Relaxed structures: SiTe2

In SiTe2, one Si atom in 12 was replaced by B or In. All runs used one cell of 36 atoms, in which the atoms and the lattice relaxed.

SiTe2 (C2/c), relaxed in r2SCAN+D3(BJ)-ATM+SOC (our DFT code):
{"group": "C2/c", "cell": {"a": 11.574, "b": 6.813, "c": 6.456, "beta": 123.88}, "sites": [["Si", "4e", 0, 0, 0.25], ["Te", "8f", 0.1314, 0.2166, 0.6313]]}

SiTe2 (C2/c), relaxed in HSE06+D3(BJ) (our DFT code):
{"group": "C2/c", "cell": {"a": 11.029, "b": 6.478, "c": 6.307, "beta": 124.85}, "sites": [["Si", "4e", 0, 0.0002, 0.75], ["Te", "8f", 0.1375, 0.2318, 0.6371]]}

B substituting for Si in SiTe2 (C2/c), 1 in 12, relaxed in r2SCAN+D3(BJ) (our DFT code):
36
Lattice="-10.1867 4.6833 3.2068 -10.1867 -4.6833 -3.2068 0 -9.3626 6.4081" pbc="T T T"
Si -10.188 -4.686 -1.535
Te -15.499 -3.448 -0.013
Te -12.086 -1.278 -0.008
Te -5.33 -1.263 -0.005
Te -18.89 -1.229 0.022
Te -11.562 -5.854 0.196
Te -8.805 -3.518 0.188
Si -16.991 -4.682 1.601
B -10.183 -4.682 1.601
Si -3.372 -4.682 1.601
Si -13.559 -0.019 1.606
Si -6.815 -0.011 1.599
Te -8.805 -5.845 3.015
Te -11.562 -3.51 3.007
Te -8.29 -10.626 3.202
Te -12.086 -8.086 3.21
Te -5.33 -8.1 3.208
Te -15.499 -5.916 3.215
Te -1.896 -5.938 3.209
Te -18.473 -3.406 3.196
Te -4.858 -3.417 3.195
Te -15.045 -1.264 3.215
Te -8.286 -1.274 3.213
Te -12.083 1.257 3.2
Si -10.188 -4.678 4.738
Si -13.568 -9.363 4.805
Si -6.814 -9.363 4.805
Si -17.002 -4.669 4.81
Si -3.373 -4.662 4.803
Te -15.062 -8.131 6.42
Te -8.29 -8.101 6.409
Te -1.49 -8.14 6.433
Te -11.677 -5.903 6.384
Te -4.875 -5.911 6.398
Te -8.703 -3.451 6.387
Si -10.19 -4.68 8.012

B substituting for Si in SiTe2 (C2/c), 1 in 12, relaxed in rVV10 (our DFT code):
36
Lattice="-10.0207 4.7095 3.2383 -10.0207 -4.7095 -3.2383 0 -9.41 6.4637" pbc="T T T"
Si -10.026 -4.711 -1.554
Te -15.174 -3.451 -0.027
Te -18.522 -1.262 0.027
Te -11.832 -1.31 -0.012
Te -5.186 -1.298 -0.01
Te -11.422 -5.9 0.216
Te -8.614 -3.525 0.202
Si -16.7 -4.706 1.614
B -10.016 -4.706 1.614
Si -3.306 -4.706 1.614
Si -13.338 -0.019 1.622
Si -6.707 -0.016 1.612
Te -8.614 -5.887 3.027
Te -11.422 -3.513 3.013
Te -8.224 -10.699 3.224
Te -11.832 -8.102 3.241
Te -5.186 -8.114 3.238
Te -1.793 -5.985 3.244
Te -18.23 -3.398 3.214
Te -4.835 -3.409 3.216
Te -11.814 1.282 3.223
Te -15.174 -5.961 3.256
Te -14.855 -1.293 3.251
Te -8.209 -1.305 3.253
Si -13.357 -9.411 4.846
Si -6.71 -9.411 4.846
Si -10.026 -4.702 4.783
Si -3.317 -4.683 4.845
Si -16.727 -4.687 4.855
Te -11.55 -5.956 6.444
Te -4.863 -5.964 6.449
Te -8.501 -3.441 6.44
Te -1.53 -8.157 6.487
Te -14.884 -8.149 6.482
Te -8.224 -8.123 6.469
Si -10.022 -4.702 8.084

B substituting for Si in SiTe2 (C2/c), 1 in 12, relaxed in r2SCAN+D3(BJ)-ATM+SOC (our DFT code):
36
Lattice="-10.2087 4.7206 3.2141 -10.2087 -4.7206 -3.2141 0 -9.442 6.4296" pbc="T T T"
Si -10.209 -4.722 -1.54
Te -15.536 -3.484 -0.014
Te -12.123 -1.284 -0.009
Te -5.354 -1.274 -0.009
Te -18.935 -1.234 0.024
Te -11.575 -5.9 0.199
Te -8.832 -3.549 0.194
Si -17.023 -4.721 1.608
B -10.202 -4.721 1.608
Si -3.377 -4.721 1.608
Si -13.59 -0.018 1.61
Si -6.831 -0.016 1.604
Te -8.832 -5.893 3.021
Te -11.575 -3.542 3.016
Te -8.305 -10.705 3.209
Te -12.123 -8.158 3.224
Te -5.354 -8.168 3.224
Te -15.536 -5.957 3.229
Te -1.905 -5.981 3.22
Te -4.861 -3.45 3.205
Te -18.503 -3.438 3.203
Te -15.069 -1.271 3.224
Te -8.295 -1.284 3.226
Te -12.114 1.26 3.209
Si -13.601 -9.442 4.822
Si -6.834 -9.442 4.822
Si -17.039 -4.705 4.825
Si -10.209 -4.72 4.755
Si -3.381 -4.704 4.819
Te -15.088 -8.203 6.442
Te -8.305 -8.179 6.436
Te -4.879 -5.96 6.417
Te -11.696 -5.948 6.403
Te -8.726 -3.488 6.406
Te -1.487 -8.215 6.455
Si -10.209 -4.721 8.036

B substituting for Si in SiTe2 (C2/c), 1 in 12, relaxed in HSE06+D3(BJ) (our DFT code):
36
Lattice="-9.7792 4.4619 3.1513 -9.7792 -4.4619 -3.1513 0 -8.9173 6.2933" pbc="T T T"
Si -9.779 -4.461 -1.516
Te -14.798 -3.245 -0.02
Te -11.526 -1.254 -0.004
Te -5.048 -1.252 -0.007
Te -18.055 -1.211 0.021
Te -11.172 -5.605 0.191
Te -8.383 -3.316 0.186
Si -16.302 -4.459 1.572
B -9.776 -4.459 1.572
Si -3.239 -4.459 1.572
Si -13.018 -0.014 1.579
Si -6.544 -0.013 1.57
Te -8.383 -5.603 2.959
Te -11.172 -3.314 2.953
Te -8.036 -10.163 3.144
Te -11.526 -7.665 3.149
Te -1.75 -5.705 3.149
Te -17.806 -3.2 3.135
Te -4.735 -3.207 3.138
Te -11.529 1.248 3.146
Te -5.048 -7.667 3.151
Te -14.798 -5.674 3.165
Te -8.027 -1.257 3.161
Te -14.514 -1.25 3.158
Si -13.026 -8.918 4.719
Si -6.545 -8.918 4.719
Si -9.779 -4.458 4.66
Si -16.324 -4.444 4.725
Si -3.239 -4.443 4.717
Te -14.536 -7.7 6.303
Te -8.036 -7.673 6.294
Te -1.507 -7.711 6.312
Te -11.287 -5.664 6.277
Te -4.756 -5.675 6.286
Te -8.276 -3.246 6.275
Si -9.78 -4.456 7.87

B substituting for Si in SiTe2 (C2/c), 1 in 12, relaxed in LDA (CP2K):
36
Lattice="-9.9174 4.5193 3.1654 -9.9174 -4.5193 -3.1654 0 -9.0389 6.3315" pbc="T T T"
Si -9.922 -4.52 -1.519
Te -15.016 -3.295 -0.019
Te -11.704 -1.273 -0.007
Te -5.124 -1.257 -0.009
Te -18.327 -1.227 0.025
Te -11.31 -5.681 0.21
Te -8.52 -3.365 0.2
Si -16.53 -4.519 1.583
B -9.913 -4.519 1.583
Si -3.282 -4.519 1.583
Si -13.202 -0.018 1.587
Si -6.635 -0.015 1.578
Te -8.52 -5.674 2.966
Te -11.31 -3.358 2.956
Te -8.136 -10.295 3.161
Te -11.704 -7.766 3.173
Te -5.124 -7.782 3.175
Te -1.785 -5.774 3.172
Te -15.016 -5.743 3.185
Te -4.793 -3.261 3.155
Te -18.043 -3.247 3.152
Te -14.711 -1.259 3.176
Te -8.126 -1.273 3.18
Te -11.702 1.254 3.159
Si -13.212 -9.039 4.749
Si -6.637 -9.039 4.749
Si -9.922 -4.519 4.685
Si -3.285 -4.501 4.745
Si -16.552 -4.505 4.753
Te -14.731 -7.812 6.345
Te -8.136 -7.783 6.337
Te -11.434 -5.739 6.31
Te -4.813 -5.746 6.318
Te -8.41 -3.293 6.307
Te -1.517 -7.82 6.353
Si -9.918 -4.52 7.914

In substituting for Si in SiTe2 (C2/c), 1 in 12, relaxed in r2SCAN+D3(BJ) (our DFT code):
36
Lattice="-10.2019 4.7221 3.2484 -10.2019 -4.7221 -3.2484 0 -9.4505 6.5057" pbc="T T T"
Si -10.203 -4.712 -1.661
Te -11.791 -6.039 -0.252
Te -8.625 -3.39 -0.237
Te -15.542 -3.482 0.015
Te -18.929 -1.269 -0.036
Te -12.133 -1.271 -0.008
Te -5.291 -1.232 0.007
Si -17.035 -4.724 1.628
In -10.21 -4.724 1.628
Si -3.399 -4.724 1.628
Si -13.603 -0.019 1.622
Si -6.8 -0.016 1.63
Te -5.291 -8.217 3.248
Te -15.542 -5.967 3.24
Te -4.893 -3.488 3.248
Te -8.286 -1.269 3.246
Te -12.131 1.244 3.238
Te -8.254 -10.701 3.254
Te -12.133 -8.178 3.263
Te -1.929 -5.97 3.265
Te -18.487 -3.457 3.258
Te -15.094 -1.238 3.255
Te -8.625 -6.059 3.492
Te -11.791 -3.41 3.507
Si -13.595 -9.45 4.88
Si -6.777 -9.45 4.88
Si -17.002 -4.711 4.874
Si -10.203 -4.737 4.916
Si -3.401 -4.708 4.881
Te -15.081 -8.215 6.507
Te -8.254 -8.198 6.507
Te -1.465 -8.161 6.457
Te -4.879 -5.962 6.502
Te -8.728 -3.458 6.539
Te -11.667 -6.016 6.552
Si -10.198 -4.728 8.129

In substituting for Si in SiTe2 (C2/c), 1 in 12, relaxed in rVV10 (our DFT code):
36
Lattice="-9.9004 4.8132 3.28 -9.9004 -4.8132 -3.28 0 -9.6351 6.5724" pbc="T T T"
Si -9.905 -4.794 -1.685
Te -11.538 -6.15 -0.279
Te -8.297 -3.432 -0.248
Te -15.022 -3.539 0.031
Te -18.284 -1.294 -0.027
Te -11.696 -1.308 -0.003
Te -5.046 -1.256 0.021
Si -16.558 -4.816 1.645
In -9.919 -4.816 1.645
Si -3.304 -4.816 1.645
Si -13.201 -0.023 1.637
Si -6.601 -0.013 1.651
Te -8.068 -10.924 3.298
Te -5.046 -8.377 3.268
Te -11.696 -8.325 3.293
Te -15.022 -6.094 3.258
Te -1.804 -6.098 3.299
Te -18.029 -3.516 3.302
Te -4.828 -3.546 3.283
Te -14.728 -1.274 3.286
Te -8.129 -1.304 3.268
Te -11.704 1.278 3.271
Te -8.297 -6.201 3.537
Te -11.538 -3.483 3.569
Si -13.18 -9.634 4.931
Si -6.555 -9.634 4.931
Si -16.501 -4.807 4.919
Si -3.3 -4.797 4.932
Si -9.905 -4.839 4.975
Te -1.487 -8.302 6.504
Te -14.704 -8.371 6.566
Te -8.068 -8.344 6.564
Te -11.388 -6.153 6.638
Te -4.804 -6.084 6.576
Te -8.383 -3.526 6.596
Si -9.877 -4.821 8.211

In substituting for Si in SiTe2 (C2/c), 1 in 12, relaxed in r2SCAN+D3(BJ)-ATM+SOC (our DFT code):
36
Lattice="-10.2249 4.7564 3.2577 -10.2249 -4.7564 -3.2577 0 -9.5179 6.5226" pbc="T T T"
Si -10.226 -4.75 -1.667
Te -11.806 -6.082 -0.251
Te -8.653 -3.418 -0.239
Te -15.581 -3.511 0.013
Te -18.978 -1.277 -0.037
Te -12.169 -1.278 -0.009
Te -5.312 -1.237 0.006
Si -17.067 -4.758 1.632
In -10.23 -4.758 1.632
Si -3.408 -4.758 1.632
Si -13.635 -0.021 1.627
Si -6.815 -0.015 1.634
Te -12.167 1.248 3.247
Te -8.267 -10.773 3.261
Te -5.312 -8.279 3.257
Te -12.169 -8.239 3.272
Te -15.581 -6.005 3.251
Te -1.942 -6.008 3.274
Te -18.521 -3.488 3.264
Te -4.896 -3.512 3.256
Te -8.296 -1.272 3.256
Te -15.12 -1.248 3.265
Te -8.653 -6.099 3.503
Te -11.806 -3.435 3.514
Si -13.629 -9.517 4.893
Si -6.794 -9.517 4.893
Si -10.226 -4.767 4.93
Si -17.04 -4.745 4.887
Si -3.41 -4.739 4.894
Te -15.111 -8.281 6.525
Te -8.267 -8.262 6.525
Te -1.463 -8.228 6.474
Te -4.886 -5.997 6.518
Te -11.687 -6.051 6.569
Te -8.753 -3.484 6.558
Si -10.219 -4.761 8.151

In substituting for Si in SiTe2 (C2/c), 1 in 12, relaxed in HSE06+D3(BJ) (VASP):
36
Lattice="-9.59 4.5453 3.1805 -9.59 -4.5453 -3.1805 0 -9.0983 6.3722" pbc="T T T"
Si -9.594 -4.533 -1.631
Te -11.191 -5.857 -0.248
Te -8 -3.219 -0.234
Te -14.513 -3.316 0.015
Te -17.69 -1.261 -0.032
Te -11.299 -1.269 -0.012
Te -4.868 -1.222 0.014
Si -16.021 -4.548 1.594
In -9.597 -4.548 1.594
Si -3.191 -4.548 1.594
Si -12.785 -0.025 1.584
Si -6.399 -0.024 1.602
Te -7.857 -10.337 3.187
Te -4.868 -7.875 3.174
Te -11.299 -7.828 3.2
Te -14.513 -5.781 3.174
Te -1.712 -5.784 3.204
Te -17.488 -3.283 3.184
Te -4.703 -3.324 3.181
Te -7.898 -1.268 3.186
Te -14.293 -1.227 3.188
Te -11.302 1.233 3.165
Te -8 -5.877 3.423
Te -11.191 -3.239 3.437
Si -12.774 -9.097 4.781
Si -6.364 -9.097 4.781
Si -9.594 -4.563 4.82
Si -15.989 -4.528 4.768
Si -3.195 -4.526 4.786
Te -1.48 -7.812 6.32
Te -14.277 -7.872 6.372
Te -7.857 -7.858 6.374
Te -11.07 -5.837 6.421
Te -4.687 -5.777 6.37
Te -8.1 -3.29 6.402
Si -9.584 -4.552 7.961

In substituting for Si in SiTe2 (C2/c), 1 in 12, relaxed in LDA (CP2K):
36
Lattice="-9.9587 4.5525 3.2033 -9.9587 -4.5525 -3.2033 0 -9.1347 6.4498" pbc="T T T"
Si -9.963 -4.54 -1.633
Te -11.576 -5.85 -0.244
Te -8.354 -3.242 -0.227
Te -15.125 -3.327 0.031
Te -11.788 -1.27 -0.013
Te -18.415 -1.249 -0.032
Te -5.107 -1.222 0.01
Si -16.646 -4.564 1.618
In -9.961 -4.564 1.618
Si -3.31 -4.564 1.618
Si -13.272 -0.02 1.602
Si -6.645 -0.019 1.613
Te -8.111 -10.376 3.238
Te -11.788 -7.858 3.249
Te -5.107 -7.905 3.226
Te -15.125 -5.8 3.204
Te -1.822 -5.812 3.235
Te -18.11 -3.301 3.235
Te -4.829 -3.345 3.222
Te -8.151 -1.274 3.204
Te -14.788 -1.23 3.217
Te -11.781 1.237 3.204
Te -8.354 -5.886 3.463
Te -11.576 -3.278 3.48
Si -13.267 -9.131 4.843
Si -6.61 -9.131 4.843
Si -16.603 -4.556 4.826
Si -3.313 -4.554 4.837
Si -9.963 -4.587 4.869
Te -8.111 -7.886 6.447
Te -1.493 -7.858 6.399
Te -4.815 -5.803 6.436
Te -14.774 -7.906 6.452
Te -11.452 -5.851 6.489
Te -8.457 -3.326 6.471
Si -9.952 -4.578 8.046
